Crystal record: Hf2ZrV2S10 (R3m)

This crystal was built from Hf2ZrTi2O10 (R3m; itself made from HfO2 by substitution) by replacing Ti by V, then replacing O by S.

How was it computed?
PBEsol: plane-wave DFT (VASP), gave the structure

Computing times, on virtual CPUs of a shared server
Method | k-points | One run
PBEsol (VASP) | 7×7×7 | 5.3 min on 16 CPUs
One run is the wall time to compute the 15-atom cell from scratch, at fixed geometry with those k-points, plus any analysis of its bands, orbitals and charges, which differs between methods.

A machine-learned potential finds that this structure, once disturbed, distorts and gains at least 236 meV per atom. The density of states is a broadened average over interpolated bands, and can be 20% or more from the value at the Fermi level itself. The orbitals' densities at the program's own Fermi level add up to more than the PBEsol density of states. Two such values in three are over 10% too low, and some by half. The formation energy's elemental references include the S8 molecule. The spins were started parallel, and another order may lie lower. A review of the runs doubts the density of states, as the average over energy may be far from the value at the Fermi level itself, and can even change the other way.

Where are the atoms?
The crystal is trigonal (R3m). Its primitive cell in POSCAR format:
Hf2ZrV2S10
1.0
4.1204 0 0
-2.0602 -3.5684 0
0 2.3789 -18.2933
S V Zr Hf
10 2 1 2
Direct
0.0485 0.097 0.1454
0.3519 0.7038 0.0558
0.442 0.8841 0.3261
0.7447 0.4893 0.234
0.8466 0.6933 0.5399
0.1482 0.2963 0.4445
0.2511 0.5022 0.7532
0.5527 0.1054 0.6581
0.6559 0.3118 0.9677
0.9585 0.9171 0.8756
0.0036 0.0072 0.0107
0.3968 0.7937 0.1905
0.605 0.21 0.815
0.7947 0.5895 0.3842
0.1997 0.3994 0.5991

What does the calculation predict?
Property | PBEsol
Formation energy (eV/atom) | −1.008
Spin moment per atom (μB) | 0.22
Volume per atom (Å³) | 17.93
Density of states within 0.4 eV of E_F (states/eV per atom) | 0.38

It has no band gap in PBEsol, and the states at the Fermi level are mainly V d and S p.